Relaxed structures: In4GaP5

Films of In4GaP5 with (100) faces were cut to different thicknesses. Each has the bulk's composition, and bare surfaces. Indices refer to the conventional cell of the ordered crystal (Imm2). On the cubic axes of the simpler crystal in which Ga and In aren't told apart, (100) is of the type {110}. The in-plane lattice was held at the bulk's, and all atoms relaxed.

The (100) surface of In4GaP5 (Imm2), 4.1 Å film, relaxed in PBEsol (Quantum ESPRESSO):
20
Lattice="5.7859 0 0 0 20.4686 0 0 0 15.0454" pbc="T T F"
P 4.293 0 6.189
P 4.083 4.153 6.181
P 4.083 16.316 6.181
P 4.078 8.334 6.401
P 4.078 12.134 6.401
In 3.129 2.02 7.11
In 3.129 18.448 7.11
In 3.087 6.189 7.271
Ga 3.116 10.234 7.342
In 3.087 14.279 7.271
Ga 0.223 0 7.703
In 0.194 4.045 7.775
In 0.194 16.424 7.775
In 0.236 8.214 7.936
In 0.236 12.255 7.936
P 1.185 1.9 8.644
P 1.185 18.568 8.644
P 1.19 6.082 8.864
P 1.4 10.234 8.857
P 1.19 14.387 8.864

The (100) surface of In4GaP5 (Imm2), 6.1 Å film, relaxed in PBEsol (Quantum ESPRESSO):
30
Lattice="5.7859 0 0 0 20.4686 0 0 0 17.0908" pbc="T T F"
P 4.34 4.124 6.225
P 4.34 16.345 6.225
P 4.303 8.344 6.274
P 4.303 12.125 6.274
P 4.51 0 6.387
In 3.099 2.033 6.844
In 3.084 6.213 6.821
In 3.084 14.256 6.821
In 3.099 18.435 6.844
Ga 3.133 10.234 6.932
Ga 5.557 0 8.545
P 1.191 1.944 8.545
In 5.511 4.058 8.545
P 1.211 6.143 8.545
In 5.554 8.255 8.545
P 1.41 10.234 8.545
In 5.554 12.213 8.545
P 1.211 14.326 8.545
In 5.511 16.411 8.545
P 1.191 18.524 8.545
In 3.099 2.033 10.247
Ga 3.133 10.234 10.159
In 3.099 18.435 10.247
In 3.084 6.213 10.27
In 3.084 14.256 10.27
P 4.51 0 10.704
P 4.303 8.344 10.817
P 4.303 12.125 10.817
P 4.34 4.124 10.865
P 4.34 16.345 10.865

The (100) surface of In4GaP5 (Imm2), 8.2 Å film, relaxed in PBEsol (Quantum ESPRESSO):
40
Lattice="5.7859 0 0 0 20.4686 0 0 0 19.1363" pbc="T T F"
P 4.326 4.137 6.176
P 4.326 16.331 6.176
P 4.523 0 6.335
P 4.289 8.363 6.312
P 4.289 12.106 6.312
In 3.171 2.035 6.922
In 3.171 18.433 6.922
In 3.147 6.215 6.96
In 3.147 14.254 6.96
Ga 3.166 10.234 7.108
Ga 5.67 0 8.395
In 5.63 4.055 8.369
In 5.63 16.414 8.369
P 1.26 1.937 8.547
In 5.651 8.253 8.466
In 5.651 12.216 8.466
P 1.26 18.532 8.547
P 1.276 6.141 8.625
P 1.276 14.328 8.625
P 1.468 10.234 8.707
P 4.361 0 10.429
P 4.169 4.094 10.511
P 4.169 16.375 10.511
P 4.153 8.297 10.589
P 4.153 12.171 10.589
In 2.758 1.982 10.671
Ga 2.777 10.234 10.741
In 2.758 18.487 10.671
In 2.737 6.18 10.768
In 2.737 14.289 10.768
Ga 0.273 0 12.028
In 0.254 4.02 12.177
In 0.278 8.199 12.214
In 0.278 12.27 12.214
In 0.254 16.449 12.177
P 1.396 1.871 12.825
P 1.63 10.234 12.802
P 1.396 18.597 12.825
P 1.433 6.097 12.96
P 1.433 14.372 12.96
